Relaxed structures: InTeS

Films of InTeS were cut with (001), (010) or (110) faces. Each has the bulk's composition, and bare surfaces. Indices refer to the conventional cell of the ordered crystal (P21/c). The in-plane lattice was held at the bulk's, and all atoms relaxed.

InTeS (P21/c), relaxed in r2SCAN:
{"group": "P2_1/c", "cell": {"a": 7.18, "b": 5.152, "c": 9.175, "beta": 90.02}, "sites": [["In", "4e", 0.1339, 0.7477, 0.8749], ["S", "4e", 0.0304, 0.2479, 0.3748], ["Te", "4e", 0.4832, 0.1856, 0.1174]]}

InTeS (P21/c), relaxed in PBEsol:
{"group": "P2_1/c", "cell": {"a": 7.141, "b": 5.176, "c": 8.8, "beta": 90.08}, "sites": [["In", "4e", 0.136, 0.2463, 0.6254], ["S", "4e", 0.0463, 0.7492, 0.1251], ["Te", "4e", 0.4805, 0.696, 0.3804]]}

The (001) surface of InTeS (P21/c), 13.2 Å film, relaxed in r2SCAN:
18
Lattice="5.1483 0 0 0 7.1812 0 0 0 24.0059" pbc="T T F"
Te 0.454 3.436 6.034
S 3.786 6.993 6.138
In 2.076 5.449 6.857
In 3.806 0.851 8.364
Te 4.094 3.656 8.439
S 1.278 0.007 8.624
S 3.863 6.978 10.823
Te 1.704 3.431 10.908
In 1.234 6.159 10.926
In 3.914 0.986 13.08
Te 3.444 3.714 13.098
S 1.285 0.167 13.183
S 3.871 7.138 15.382
Te 1.055 3.489 15.567
In 1.342 6.294 15.642
In 3.072 1.696 17.149
S 1.363 0.151 17.868
Te 4.695 3.709 17.972

The (001) surface of InTeS (P21/c), 13.2 Å film, relaxed in PBEsol:
18
Lattice="5.1756 0 0 0 7.1418 0 0 0 24.0059" pbc="T T F"
Te 0.47 3.423 6.289
S 3.849 6.913 6.318
In 2.083 5.445 7.061
In 3.835 0.877 8.501
S 1.292 0.116 8.739
Te 4.08 3.67 8.664
Te 1.658 3.4 10.94
S 3.879 6.824 10.859
In 1.239 6.122 10.974
In 3.937 0.983 13.032
S 1.297 0.282 13.147
Te 3.518 3.705 13.066
Te 1.095 3.435 15.342
S 3.884 6.99 15.267
In 1.34 6.229 15.505
In 3.092 1.66 16.945
S 1.326 0.193 17.688
Te 4.706 3.682 17.717

The (010) surface of InTeS (P21/c), 10.4 Å film, relaxed in r2SCAN:
24
Lattice="9.1803 0.0075 0 -0.0042 7.1812 0 0 0 21.3203" pbc="T T F"
S 8.017 7.154 6.346
Te 1.484 3.779 6.557
S 3.51 0.031 6.877
In 1.085 1.16 7.22
Te 5.626 3.71 7.238
In 5.879 0.963 7.356
In 8.689 5.299 7.958
In 3.414 6.426 9.317
S 0.908 6.986 9.27
Te 3.675 3.533 9.393
S 5.903 6.974 9.551
Te 8.038 3.37 9.87
Te 1.139 3.819 11.45
S 3.273 0.215 11.769
Te 5.501 3.656 11.927
S 8.268 0.202 12.05
In 5.762 0.763 12.004
In 0.487 1.889 13.363
In 3.297 6.226 13.965
Te 3.55 3.478 14.082
In 8.091 6.029 14.101
S 5.666 7.157 14.443
Te 7.692 3.41 14.763
S 1.159 0.035 14.975

The (010) surface of InTeS (P21/c), 10.4 Å film, relaxed in PBEsol:
24
Lattice="8.7999 -0.0001 0 -0.0099 7.1418 0 0 0 21.3203" pbc="T T F"
S 7.631 0.069 6.222
Te 1.385 3.874 6.736
S 3.319 0.058 6.844
Te 5.371 3.856 7.148
In 0.976 1.208 7.189
In 5.602 1.12 7.325
In 8.027 5.355 7.945
In 3.197 6.421 9.303
S 0.721 7.032 9.262
Te 3.419 3.563 9.434
S 5.685 7.007 9.496
Te 7.67 3.325 9.875
Te 1.12 3.816 11.445
S 3.105 0.135 11.825
Te 5.371 3.579 11.886
In 5.593 0.72 12.018
S 8.069 0.11 12.058
In 0.763 1.787 13.375
In 3.188 6.021 13.995
In 7.814 5.934 14.131
Te 3.419 3.286 14.172
S 5.471 7.084 14.476
Te 7.405 3.268 14.584
S 1.159 7.072 15.098

The (110) surface of InTeS (P21/c), 8.4 Å film, relaxed in r2SCAN:
24
Lattice="9.1803 0.0061 0 -0.0042 8.8359 0 0 0 19.9005" pbc="T T F"
S 1.151 0.873 6.581
S 5.742 0.876 6.581
Te 1.149 5.57 6.956
Te 5.739 5.573 6.956
In 3.447 0.229 7.592
In 8.037 0.232 7.592
In 1.15 3.081 8.007
In 5.74 3.084 8.007
S 3.446 2.307 8.973
S 8.036 2.31 8.973
Te 3.443 6.749 9.114
Te 8.033 6.752 9.114
Te 1.147 8.175 10.787
Te 5.737 8.178 10.787
S 1.149 3.781 10.927
S 5.739 3.784 10.927
In 3.444 3.007 11.893
In 8.034 3.01 11.893
In 1.147 5.859 12.309
In 5.738 5.862 12.309
Te 3.446 0.518 12.944
Te 8.036 0.521 12.944
S 3.443 5.215 13.32
S 8.033 5.218 13.32

The (110) surface of InTeS (P21/c), 8.4 Å film, relaxed in PBEsol:
24
Lattice="8.7999 -0.0001 0 -0.0099 8.8199 0 0 0 19.9005" pbc="T T F"
S 1.101 0.843 6.469
S 5.501 0.843 6.469
Te 1.096 5.508 6.963
Te 5.495 5.509 6.963
In 3.301 0.151 7.564
In 7.701 0.151 7.564
In 1.1 3.013 7.977
In 5.5 3.013 7.977
S 3.3 2.18 9.035
S 7.7 2.18 9.035
Te 3.295 6.693 9.116
Te 7.695 6.693 9.117
Te 1.095 8.201 10.784
Te 5.495 8.201 10.784
S 1.1 3.894 10.866
S 5.5 3.894 10.866
In 3.3 3.061 11.923
In 7.7 3.061 11.923
In 1.099 5.923 12.337
In 5.499 5.923 12.337
Te 3.305 0.565 12.937
Te 7.704 0.565 12.938
S 3.299 5.231 13.431
S 7.699 5.231 13.431
